Relaxed structures: NbRh2Zn

In NbRh2Zn, a fraction x of the Zn atoms was replaced by Hg. Every composition used one cell of 8 atoms with 2 of these sites, and the atoms and the lattice relaxed.

NbRh2Zn (Fmmm), relaxed in r2SCAN (our DFT code):
{"group": "Fmmm", "cell": {"a": 5.769, "b": 5.771, "c": 6.996}, "sites": [["Nb", "4a", 0, 0, 0], ["Rh", "8f", 0.25, 0.25, 0.25], ["Zn", "4b", 0, 0, 0.5]]}

NbRh2Zn (Fmmm), relaxed in PBEsol (our DFT code):
{"group": "Fmmm", "cell": {"a": 5.714, "b": 5.715, "c": 7.016}, "sites": [["Nb", "4a", 0, 0, 0], ["Rh", "8f", 0.25, 0.25, 0.25], ["Zn", "4b", 0, 0, 0.5]]}

NbRh2Zn (started in Fmmm), relaxed in HSE06 (our DFT code):
{"group": "I4/mmm", "cell": {"a": 4.082, "c": 6.937}, "sites": [["Nb", "2a", 0, 0, 0], ["Rh", "4d", 0, 0.5, 0.25], ["Zn", "2b", 0, 0, 0.5]]}

Nb2Rh4ZnHg (Cmmm), relaxed in PBEsol (our DFT code):
{"group": "Cmmm", "cell": {"a": 5.758, "b": 7.21, "c": 5.782}, "sites": [["Hg", "2b", 0, 0.5, 0], ["Nb", "2a", 0, 0, 0], ["Nb", "2c", 0, 0.5, 0.5], ["Rh", "8m", 0.25, 0.25, 0.2588], ["Zn", "2d", 0, 0, 0.5]]}

Nb2Rh4ZnHg (Cmmm), relaxed in MS1 (VASP):
{"group": "Cmmm", "cell": {"a": 5.783, "b": 7.214, "c": 5.813}, "sites": [["Hg", "2b", 0, 0.5, 0], ["Nb", "2a", 0, 0, 0], ["Nb", "2c", 0, 0.5, 0.5], ["Rh", "8m", 0.25, 0.25, 0.2589], ["Zn", "2d", 0, 0, 0.5]]}

Nb2Rh4ZnHg (Cmmm), relaxed in HSE06 (our DFT code):
{"group": "Cmmm", "cell": {"a": 5.811, "b": 7.138, "c": 5.833}, "sites": [["Hg", "2b", 0, 0.5, 0], ["Nb", "2a", 0, 0, 0], ["Nb", "2c", 0, 0.5, 0.5], ["Rh", "8m", 0.25, 0.25, 0.2588], ["Zn", "2d", 0, 0, 0.5]]}

NbRh2Hg (Fmmm), relaxed in r2SCAN (our DFT code):
{"group": "Fmmm", "cell": {"a": 5.864, "b": 5.866, "c": 7.412}, "sites": [["Hg", "4b", 0, 0, 0.5], ["Nb", "4a", 0, 0, 0], ["Rh", "8f", 0.25, 0.25, 0.25]]}

NbRh2Hg (Fmmm), relaxed in PBEsol (our DFT code):
{"group": "Fmmm", "cell": {"a": 5.8, "b": 5.802, "c": 7.427}, "sites": [["Hg", "4b", 0, 0, 0.5], ["Nb", "4a", 0, 0, 0], ["Rh", "8f", 0.25, 0.25, 0.25]]}
